RhSbO4 (P21/c)

The starting structure is a calculated one from the Alexandria database (agm005793531).

How was it computed?
HSE06: hybrid DFT (our DFT code), gave the structure
r2SCAN: meta-GGA DFT (our DFT code), relaxed for itself
SevenNet-l3i5: machine-learned potential, relaxed for itself

Computing times, on virtual CPUs of a shared AMD EPYC server
Method | k-points | One run
HSE06 (our DFT code) | 5×6×5 | 42 s on 4 CPUs
r2SCAN (our DFT code) | 5×6×5 | 56 s on 1 CPU
MS-PBEl (VASP) | 5×6×5 | not given
r2SCAN+rVV10 (our DFT code) | 5×6×5 | 45 s on 2 CPUs
SevenNet-l3i5 | n/a | under 1 s on 1 CPU
One run is the wall time to compute the 12-atom cell from scratch, at fixed geometry with those k-points, plus any analysis of its bands, orbitals and charges, which differs between methods.

Spin-orbit coupling is left out of the properties listed below, though the crystal holds Sb.

What does the calculation predict?
Band gap (eV): HSE06 gives 2.47, r2SCAN gives 0.90
Formation energy (eV/atom): HSE06 gives −1.227, r2SCAN gives −1.299, SevenNet-l3i5 gives −1.084
Volume per atom (Å³): HSE06 gives 11.05, r2SCAN gives 11.18, SevenNet-l3i5 gives 11.67
Bulk modulus (GPa): SevenNet-l3i5 gives 205
Harmonic-mean electron mass (m_e): r2SCAN gives 0.988
Shear modulus (GPa): SevenNet-l3i5 gives 81

PBEsol in our DFT code disagrees on the harmonic-mean electron mass, giving 0.552 m_e.

What has been measured?
A sample of this composition has been made, with a cell that fits P42/mnm (quoted by Hiroi, 2015).

What is known of its stability?
At 0 K, PBEsol in our DFT code finds no imaginary vibration at the zone centre.

Where are the atoms?
data_RhSbO4
_symmetry_space_group_name_H-M 'P21/c'
_symmetry_Int_Tables_number 14
_cell_length_a 5.53
_cell_length_b 4.633
_cell_length_c 5.593
_cell_angle_alpha 90
_cell_angle_beta 112.34
_cell_angle_gamma 90
loop_
_atom_site_label
_atom_site_fract_x
_atom_site_fract_y
_atom_site_fract_z
O1 0.8386 0.3089 0.1486
O2 0.3502 0.1973 0.16
Rh1 0 0 0
Sb1 0.5 0 0.5

Sb has 6 O at 1.95 to 2.00 Å; Rh has 6 O at 2.02 to 2.03 Å.